Relaxed structures: CoPd2Ni5

The amount of Li in CoPd2Ni5 was varied, by putting it in place of one Ni atom (site 3 of 5) in cells of 32 and 8 atoms. In each cell the atoms and the lattice relaxed.

CoPd2Ni5 (R3m), spin-polarized, relaxed in r2SCAN:
{"group": "R3m", "cell": {"a": 2.577, "c": 49.466}, "sites": [["Co", "3a", 0, 0, 0.5022], ["Ni", "3a", 0, 0, 0.0026], ["Ni", "3a", 0, 0, 0.248], ["Ni", "3a", 0, 0, 0.3748], ["Ni", "3a", 0, 0, 0.7473], ["Ni", "3a", 0, 0, 0.875], ["Pd", "3a", 0, 0, 0.1248], ["Pd", "3a", 0, 0, 0.6253]]}

Li substituting for Ni (site 3 of 5) in CoPd2Ni5 (R3m), 5% Li, spin-polarized, relaxed in PBEsol:
{"group": "R3m", "cell": {"a": 5.131, "c": 49.128}, "sites": [["Co", "3a", 0, 0, 0.4972], ["Co", "9b", 0.0041, 0.5021, 0.4983], ["Li", "3a", 0, 0, 0.1241], ["Ni", "3a", 0, 0, 0.2524], ["Ni", "3a", 0, 0, 0.6252], ["Ni", "3a", 0, 0, 0.7525], ["Ni", "3a", 0, 0, 0.9977], ["Ni", "9b", 0.1667, 0.3333, 0.9584], ["Ni", "9b", 0.1667, 0.3334, 0.5859], ["Ni", "9b", 0.1669, 0.3338, 0.4585], ["Ni", "9b", 0.167, 0.334, 0.3308], ["Ni", "9b", 0.1692, 0.3384, 0.0851], ["Pd", "3a", 0, 0, 0.3741], ["Pd", "3a", 0, 0, 0.8753], ["Pd", "9b", 0.0002, 0.5001, 0.375], ["Pd", "9b", 0.1668, 0.3335, 0.2084]]}

Li substituting for Ni (site 3 of 5) in CoPd2Ni5 (R3m), 5% Li, spin-polarized, relaxed in r2SCAN:
{"group": "R3m", "cell": {"a": 5.161, "c": 49.578}, "sites": [["Co", "3a", 0, 0, 0.4971], ["Co", "9b", 0.008, 0.504, 0.4985], ["Li", "3a", 0, 0, 0.1237], ["Ni", "3a", 0, 0, 0.2526], ["Ni", "3a", 0, 0, 0.6257], ["Ni", "3a", 0, 0, 0.7524], ["Ni", "3a", 0, 0, 0.9976], ["Ni", "9b", 0.0002, 0.5001, 0.9974], ["Ni", "9b", 0.0013, 0.5006, 0.2529], ["Ni", "9b", 0.1667, 0.3335, 0.9584], ["Ni", "9b", 0.1675, 0.335, 0.4581], ["Ni", "9b", 0.1692, 0.3383, 0.085], ["Pd", "3a", 0, 0, 0.3738], ["Pd", "3a", 0, 0, 0.8757], ["Pd", "9b", 0.0001, 0.5001, 0.3749], ["Pd", "9b", 0.1668, 0.3335, 0.2086]]}

Li substituting for Ni (site 3 of 5) in CoPd2Ni5 (R3m), 20% Li, spin-polarized, relaxed in PBEsol:
8
Lattice="-2.5696 0 0 1.2848 -2.2254 0 1.2848 0.7418 16.7107" pbc="T T T"
Pd -1.285 -0.742 1.995
Ni 0 -1.484 4.141
Li 0 0 6.218
Co 1.285 -0.742 8.411
Pd 0 -1.484 10.541
Ni 0 0 12.706
Ni 1.285 -0.742 14.634
Ni 0 -1.484 16.553

Li substituting for Ni (site 3 of 5) in CoPd2Ni5 (R3m), 20% Li, spin-polarized, relaxed in r2SCAN:
8
Lattice="-2.5894 0 0 1.2947 -2.2425 0 1.2947 0.7475 16.9687" pbc="T T T"
Pd -1.295 -0.748 2.011
Ni 0 -1.495 4.171
Li 0 0 6.326
Co 1.295 -0.748 8.541
Pd 0 -1.495 10.731
Ni 0 0 12.907
Ni 1.295 -0.748 14.863
Ni 0 -1.495 16.81
